Relaxed structures: Mg2Cd5Te7

In Mg2Cd5Te7, every Te atom was replaced by S or Se. Each began in the structure of Mg2Cd5Te7, and the atoms and the lattice relaxed within its symmetry.

Mg2Cd5S7 (R3m), relaxed in r2SCAN (VASP):
{"group": "R3m", "cell": {"a": 4.114, "c": 70.535}, "sites": [["Cd", "3a", 0, 0, 0.4295], ["Cd", "3a", 0, 0, 0.5718], ["Cd", "3a", 0, 0, 0.7142], ["Cd", "3a", 0, 0, 0.8564], ["Cd", "3a", 0, 0, 0.9988], ["Mg", "3a", 0, 0, 0.1434], ["Mg", "3a", 0, 0, 0.2857], ["S", "3a", 0, 0, 0.1088], ["S", "3a", 0, 0, 0.2511], ["S", "3a", 0, 0, 0.3934], ["S", "3a", 0, 0, 0.5358], ["S", "3a", 0, 0, 0.6781], ["S", "3a", 0, 0, 0.8203], ["S", "3a", 0, 0, 0.9626]]}
